Relaxed structures: HfNbCrN3

One point defect at a time was put into HfNbCrN3: N vacancy (next to 3 Cr); Cr vacancy; Hf vacancy. The perfect cell has 24 atoms. Its lattice was held, and the atoms relaxed.

HfNbCrN3 (P3m1), relaxed in PBE:
{"group": "P3m1", "cell": {"a": 3.168, "c": 7.323}, "sites": [["Cr", "1a", 0, 0, 0.4527], ["Hf", "1b", "1/3", "2/3", 0.8195], ["N", "1a", 0, 0, 0.0013], ["N", "1b", "1/3", "2/3", 0.3747], ["N", "1c", "2/3", "1/3", 0.6684], ["Nb", "1c", "2/3", "1/3", 0.1834]]}

A neutral N vacancy (next to 3 Cr) in HfNbCrN3 (P3m1), 24-atom cell, spin-polarized, relaxed in PBE (doubtful: the cells may differ in a second way, such as a distortion that only some of them made, so their differences needn't come from the stated change):
{"group": "P3m1", "cell": {"a": 6.336, "c": 7.323}, "sites": [["Cr", "1b", "1/3", "2/3", 0.4888], ["Cr", "3d", 0.344, 0.172, 0.4929], ["Hf", "1a", 0, 0, 0.8225], ["Hf", "3d", 0.0005, 0.5002, 0.8211], ["N", "1b", "1/3", "2/3", 0.0026], ["N", "1c", "2/3", "1/3", 0.6506], ["N", "3d", 0.0035, 0.5018, 0.35], ["N", "3d", 0.1649, 0.3297, 0.6473], ["N", "3d", 0.3361, 0.168, 0.9991], ["Nb", "1c", "2/3", "1/3", 0.1801], ["Nb", "3d", 0.1569, 0.3139, 0.1831]]}

A neutral Cr vacancy in HfNbCrN3 (P3m1), 24-atom cell, relaxed in PBE:
{"group": "P3m1", "cell": {"a": 6.336, "c": 7.323}, "sites": [["Cr", "3d", 0.0003, 0.5002, 0.4588], ["Hf", "1c", "2/3", "1/3", 0.8317], ["Hf", "3d", 0.1653, 0.3306, 0.8086], ["N", "1a", 0, 0, 0.0079], ["N", "1b", "1/3", "2/3", 0.6651], ["N", "1c", "2/3", "1/3", 0.3766], ["N", "3d", 0.0012, 0.5006, 0.0032], ["N", "3d", 0.1712, 0.3425, 0.3565], ["N", "3d", 0.3433, 0.1716, 0.6712], ["Nb", "1b", "1/3", "2/3", 0.1831], ["Nb", "3d", 0.3331, 0.1666, 0.1961]]}

A neutral Hf vacancy in HfNbCrN3 (P3m1), 24-atom cell, spin-polarized, relaxed in PBE (doubtful: the cells may differ in a second way, such as a distortion that only some of them made, so their differences needn't come from the stated change):
{"group": "P3m1", "cell": {"a": 6.336, "c": 7.323}, "sites": [["Cr", "1b", "1/3", "2/3", 0.4826], ["Cr", "3d", 0.3268, 0.1634, 0.5077], ["Hf", "3d", 0.0026, 0.5013, 0.8251], ["N", "1a", 0, 0, 0.3643], ["N", "1b", "1/3", "2/3", 0.0026], ["N", "1c", "2/3", "1/3", 0.65], ["N", "3d", 0.0022, 0.5011, 0.3406], ["N", "3d", 0.1743, 0.3485, 0.6467], ["N", "3d", 0.3501, 0.1751, 0.0048], ["Nb", "1c", "2/3", "1/3", 0.2043], ["Nb", "3d", 0.1502, 0.3004, 0.1673]]}
